Tetragonal HfZrC2O8 from first principles

The starting structure is that of HfSiO4 (I4_1/amd), with Si replaced by C and half of the Hf replaced by Zr in one ordered arrangement.

GPAW relaxed the cell in PBEsol, with GPAW's PBE PAW data sets, plane waves to 800 eV, Gaussian smearing of 0.02 eV. That geometry also served for the hybrid HSE06@PBE (GPAW). A copy was also relaxed with the machine-learned potential SevenNet-0.

Computing times, on virtual CPUs of a shared server
Method | k-points | One run
PBEsol (GPAW) | 6×6×6 | 3 min on 2 CPUs
r2SCAN+rVV10 (VASP) | 6×6×6 | not given
HSE06@PBE (GPAW) | 4×4×4 | 5.7 min on 4 CPUs
SevenNet-0 | n/a | under 1 s on 1 CPU
One run is the wall time to compute the 12-atom cell from scratch, at fixed geometry with those k-points, plus any analysis of its bands, orbitals and charges, which differs between methods.

The HSE06@PBE k-mesh misses a band edge, which was reached by a step of 0.12 eV along the PBEsol bands. The formation energy's elemental references include diamond-cubic C.

The crystal is tetragonal (I-4m2). Its primitive cell in extended XYZ format, in Å:
12
Lattice="-3.1931 3.1931 2.7188 3.1931 -3.1931 2.7188 3.1931 3.1931 -2.7188" pbc="T T T"
C 3.193 0 1.359
C 0 0 2.719
O 3.193 2.101 -0.873
O 4.284 0 0.485
O 2.103 0 0.485
O 0 1.092 1.845
O 2.101 3.193 0.873
O 3.193 1.091 2.233
O 3.193 -1.091 2.233
O 1.092 0 3.592
Zr 0 0 0
Hf 0 3.193 1.359

Band gap (eV): PBEsol gives 4.26, HSE06@PBE gives 6.49
Formation energy (eV/atom): PBEsol gives −2.387, SevenNet-0 gives −2.314
Volume per atom (Å³): PBEsol gives 9.24, SevenNet-0 gives 9.71
Bulk modulus (GPa): SevenNet-0 gives 189
Harmonic-mean electron mass (m_e): PBEsol gives 1.681

In PBEsol the gap is indirect; the valence edge is mainly O p; the conduction edge is mainly Zr d.

At 0 K, SevenNet-0 finds no imaginary vibration at the zone centre.